Computed properties of VOClBr (Imm2)

This crystal was built from VSClBr (Imm2; itself made from VOCl2 by substitution) by replacing S by O.

Structure relaxed by PBE+D3(BJ) in the program VASP.

Computing times, on virtual CPUs of a shared server
Method | k-points | One run
PBE+D3(BJ) (VASP) | 12×12×12 | 3.3 min on 8 CPUs
One run is the wall time to compute the 4-atom cell from scratch, at fixed geometry with those k-points, plus any analysis of its bands, orbitals and charges, which differs between methods.

The cell's proportions changed by 34% as it relaxed. The density of states is a broadened average over interpolated bands, and can be 20% or more from the value at the Fermi level itself. PBE+D3(BJ) often misses the gap of magnetic compounds like this one. The formation energy's elemental references include the Br2 molecule. The Fermi velocity is from interpolated bands, which at times puts it 10 to 20% too low. Bulk VOClBr was computed with parallel spins. At its relaxed geometry under PBE+D3(BJ), one antiparallel start ends within 15 meV per magnetic atom, so the true order is left open.

The crystal is orthorhombic (Imm2). Its primitive cell in extended XYZ format, in Å:
4
Lattice="-3.5469 0 0 0 3.5981 0 1.7734 -1.799 -6.1173" pbc="T T T"
O -1.773 1.799 -6.063
Cl 0 0 -4.455
V -1.773 0 -6.072
Br -1.773 1.799 -1.762

Property | PBE+D3(BJ)
Formation energy (eV/atom) | −1.580
Spin moment per atom (μB) | 0.25
Volume per atom (Å³) | 19.52
Density of states at E_F (states/eV per atom) | 0.35
Mean Fermi velocity (10⁵ m/s) | 1.4

It has no band gap in PBE+D3(BJ), and the states at the Fermi level are mainly V d.